Relaxed structures: Hf2AuAl3

One point defect at a time was put into Hf2AuAl3: Al vacancy; Hf-on-Al antisite; Al-on-Hf antisite. The perfect cell has 24 atoms. Its lattice was held, and the atoms relaxed.

Hf2AuAl3 (R-3m), relaxed in LDA (VASP):
{"group": "R-3m", "cell": {"a": 5.242, "c": 12.585}, "sites": [["Al", "9d", 0, 0.5, 0.5], ["Au", "3a", 0, 0, 0], ["Hf", "6c", 0, 0, 0.3774]]}

A neutral Al vacancy in Hf2AuAl3 (R-3m), 24-atom cell, relaxed in LDA (VASP):
{"group": "C2/m", "cell": {"a": 10.345, "b": 10.484, "c": 7.364, "beta": 91.08}, "sites": [["Al", "2a", 0, 0, 0], ["Al", "4f", 0.25, 0.25, 0.5], ["Al", "8j", 0.1177, 0.3771, 0.7655], ["Al", "8j", 0.1238, 0.1256, 0.7472], ["Au", "4h", 0, 0.2537, 0.5], ["Au", "4i", 0.2428, 0.5, 0.0109], ["Hf", "4i", 0.1271, 0, 0.3765], ["Hf", "4i", 0.1272, 0.5, 0.378], ["Hf", "8j", 0.1259, 0.2441, 0.1237]]}

A neutral Hf-on-Al antisite in Hf2AuAl3 (R-3m), 24-atom cell, relaxed in LDA (VASP):
{"group": "C2/m", "cell": {"a": 10.345, "b": 10.484, "c": 7.364, "beta": 91.08}, "sites": [["Al", "2a", 0, 0, 0], ["Al", "4f", 0.25, 0.25, 0.5], ["Al", "8j", 0.1256, 0.3734, 0.7414], ["Al", "8j", 0.128, 0.124, 0.751], ["Au", "4h", 0, 0.2447, 0.5], ["Au", "4i", 0.2435, 0, 0.0106], ["Hf", "2b", 0, 0.5, 0], ["Hf", "4i", 0.1247, 0.5, 0.3749], ["Hf", "4i", 0.1272, 0, 0.3807], ["Hf", "8j", 0.1208, 0.2479, 0.1236]]}

A neutral Al-on-Hf antisite in Hf2AuAl3 (R-3m), 24-atom cell, relaxed in LDA (VASP):
{"group": "R3m", "cell": {"a": 10.484, "c": 12.585}, "sites": [["Al", "3a", 0, 0, 0.6116], ["Al", "9b", 0.0834, 0.1668, 0.1691], ["Al", "9b", 0.1692, 0.0846, 0.8412], ["Al", "18c", 0.0802, 0.413, 0.1633], ["Au", "3a", 0, 0, 0.0044], ["Au", "9b", 0.171, 0.3421, 0.3331], ["Hf", "3a", 0, 0, 0.3786], ["Hf", "9b", 0.0009, 0.5005, 0.6221], ["Hf", "9b", 0.0071, 0.5036, 0.3765]]}
